Relaxed structures: Ba3MnSn2O9

One point defect at a time was put into Ba3MnSn2O9: Sn vacancy; Mn-on-Sn antisite. The perfect cell has 30 atoms. Its lattice was held, and the atoms relaxed.

Ba3MnSn2O9 (P-3m1), spin-polarized, relaxed in r2SCAN:
{"group": "P-3m1", "cell": {"a": 5.732, "c": 7.02}, "sites": [["Ba", "1a", 0, 0, 0], ["Ba", "2d", "1/3", "2/3", 0.6629], ["Mn", "1b", 0, 0, 0.5], ["O", "3e", 0, 0.5, 0], ["O", "6i", 0.1603, 0.3206, 0.3407], ["Sn", "2d", "1/3", "2/3", 0.173]]}

Ba3MnSn2O9 (P-3m1), spin-polarized, relaxed in r2SCAN+rVV10:
{"group": "P-3m1", "cell": {"a": 5.713, "c": 6.997}, "sites": [["Ba", "1a", 0, 0, 0], ["Ba", "2d", "1/3", "2/3", 0.3368], ["Mn", "1b", 0, 0, 0.5], ["O", "3e", 0, 0.5, 0], ["O", "6i", 0.1602, 0.3205, 0.6592], ["Sn", "2d", "1/3", "2/3", 0.8268]]}

A neutral Sn vacancy in Ba3MnSn2O9 (P-3m1), 30-atom cell, spin-polarized, relaxed in r2SCAN:
29
Lattice="5.7319 0 0 -2.8659 4.9639 0 0 0 14.0405" pbc="T T T"
Ba 0 0 0.056
Sn 2.866 1.655 1.2
O 1.388 0.801 2.34
O 4.344 0.801 2.34
O 2.866 3.361 2.34
Ba 0 3.309 2.402
Mn 0 0 3.642
O 0 1.471 4.447
O -1.592 4.228 4.447
O 1.592 4.228 4.447
Ba 2.866 1.655 4.666
Ba 0 0 6.976
O 2.866 0.149 7.041
O 1.562 2.407 7.041
O 4.17 2.407 7.041
Sn 2.866 1.655 8.43
Ba 0 3.309 9.363
O 1.352 0.78 9.466
O 4.38 0.78 9.466
O 2.866 3.403 9.466
Mn 0 0 10.6
O 0 1.6 11.657
O -1.48 4.164 11.657
O 1.48 4.164 11.657
Ba 2.866 1.655 11.758
Sn 0 3.309 12.841
O 2.866 0.001 14.022
O 1.434 2.481 14.022
O 4.298 2.481 14.022

A neutral Sn vacancy in Ba3MnSn2O9 (P-3m1), 30-atom cell, spin-polarized, relaxed in PBEsol:
29
Lattice="5.7084 0 0 -2.8542 4.9436 0 0 0 13.9804" pbc="T T T"
Ba 0 0 0.05
Sn 2.854 1.648 1.213
O 1.364 0.787 2.339
O 4.345 0.787 2.339
O 2.854 3.369 2.339
Ba 0 3.296 2.383
Mn 0 0 3.633
O 0 1.467 4.425
O -1.583 4.21 4.425
O 1.583 4.21 4.425
Ba 2.854 1.648 4.753
Ba 0 0 6.998
O 2.854 0.055 7.027
O 1.475 2.444 7.027
O 4.234 2.444 7.027
Sn 2.854 1.648 8.284
Ba 0 3.296 9.241
O 1.341 0.774 9.433
O 4.367 0.774 9.433
O 2.854 3.395 9.433
Mn 0 0 10.53
O 0 1.574 11.605
O -1.491 4.156 11.605
O 1.491 4.156 11.605
Ba 2.854 1.648 11.669
Sn 0 3.296 12.769
O 2.854 0 13.966
O -1.427 2.472 13.966
O 1.427 2.472 13.966

A neutral Sn vacancy in Ba3MnSn2O9 (P-3m1), 30-atom cell, spin-polarized, relaxed in r2SCAN+rVV10:
29
Lattice="5.7131 0 0 -2.8566 4.9477 0 0 0 13.9947" pbc="T T T"
Ba 0 0 0.055
Sn 2.857 1.649 1.201
O 1.38 0.797 2.338
O 4.333 0.797 2.338
O 2.857 3.354 2.338
Ba 0 3.298 2.399
Mn 0 0 3.634
O 0 1.471 4.443
O -1.583 4.212 4.443
O 1.583 4.212 4.443
Ba 2.857 1.649 4.652
Ba 0 0 6.948
O 2.857 0.139 7.01
O 1.549 2.404 7.01
O 4.164 2.404 7.01
Sn 2.857 1.649 8.393
Ba 0 3.298 9.324
O 1.347 0.778 9.431
O 4.366 0.778 9.431
O 2.857 3.392 9.431
Mn 0 0 10.561
O 0 1.595 11.617
O -1.476 4.15 11.617
O 1.476 4.15 11.617
Ba 2.857 1.649 11.716
Sn 0 3.298 12.798
O 2.857 0.001 13.979
O 1.429 2.473 13.979
O 4.284 2.473 13.979

A neutral Mn-on-Sn antisite in Ba3MnSn2O9 (P-3m1), 30-atom cell, spin-polarized, relaxed in r2SCAN:
30
Lattice="5.7319 0 0 -2.8659 4.9639 0 0 0 14.0405" pbc="T T T"
Ba 0 0 0.009
O 2.866 0.002 0.011
O 1.435 2.481 0.011
O 4.297 2.481 0.011
Sn 2.866 1.655 1.232
O 1.373 0.793 2.432
O 4.359 0.793 2.432
O 2.866 3.379 2.432
Ba 0 3.309 2.465
Mn 0 0 3.552
O 0 1.658 4.697
Ba 2.866 1.655 4.702
O -1.43 4.135 4.697
O 1.43 4.135 4.697
Mn 0 3.309 5.83
Ba 0 0 6.95
O -1.38 2.512 6.958
O 1.38 2.512 6.958
O 0 4.903 6.958
Sn 2.866 1.655 8.17
Ba 0 3.309 9.326
O 1.389 0.802 9.374
O 4.343 0.802 9.374
O 2.866 3.36 9.374
Mn 0 0 10.502
O 0 1.591 11.632
Ba 2.866 1.655 11.646
O -1.488 4.168 11.632
O 1.488 4.168 11.632
Sn 0 3.309 12.829

A neutral Mn-on-Sn antisite in Ba3MnSn2O9 (P-3m1), 30-atom cell, spin-polarized, relaxed in PBEsol:
30
Lattice="5.7084 0 0 -2.8542 4.9436 0 0 0 13.9804" pbc="T T T"
Ba 0 0 0.011
O 2.854 0.002 0.013
O 1.429 2.471 0.013
O 4.279 2.471 0.013
Sn 2.854 1.648 1.238
O 1.362 0.786 2.435
O 4.347 0.786 2.435
O 2.854 3.371 2.435
Ba 0 3.296 2.463
Mn 0 0 3.548
Ba 2.854 1.648 4.685
O 0 1.651 4.68
O -1.425 4.118 4.68
O 1.425 4.118 4.68
Mn 0 3.296 5.798
Ba 0 0 6.915
O -1.369 2.505 6.92
O 1.369 2.505 6.92
O 0 4.877 6.92
Sn 2.854 1.648 8.13
O 1.379 0.796 9.334
O 4.33 0.796 9.334
Ba 0 3.296 9.28
O 2.854 3.352 9.334
Mn 0 0 10.452
O 0 1.578 11.574
Ba 2.854 1.648 11.593
O -1.488 4.155 11.574
O 1.488 4.155 11.574
Sn 0 3.296 12.766

A neutral Mn-on-Sn antisite in Ba3MnSn2O9 (P-3m1), 30-atom cell, spin-polarized, relaxed in r2SCAN+rVV10:
30
Lattice="5.7131 0 0 -2.8566 4.9477 0 0 0 13.9947" pbc="T T T"
Ba 0 0 0.009
O 2.857 0.002 0.012
O 1.43 2.473 0.012
O 4.283 2.473 0.012
Sn 2.857 1.649 1.23
O 1.367 0.79 2.426
O 4.346 0.79 2.426
O 2.857 3.369 2.426
Ba 0 3.298 2.452
Mn 0 0 3.544
Ba 2.857 1.649 4.687
O 0 1.653 4.682
O -1.425 4.121 4.682
O 1.425 4.121 4.682
Mn 0 3.298 5.809
Ba 0 0 6.93
O -1.375 2.505 6.934
O 1.375 2.505 6.934
O 0 4.886 6.934
Sn 2.857 1.649 8.142
O 1.384 0.799 9.342
O 4.33 0.799 9.342
Ba 0 3.298 9.295
O 2.857 3.35 9.342
Mn 0 0 10.467
O 0 1.585 11.593
Ba 2.857 1.649 11.61
O -1.484 4.155 11.593
O 1.484 4.155 11.593
Sn 0 3.298 12.785
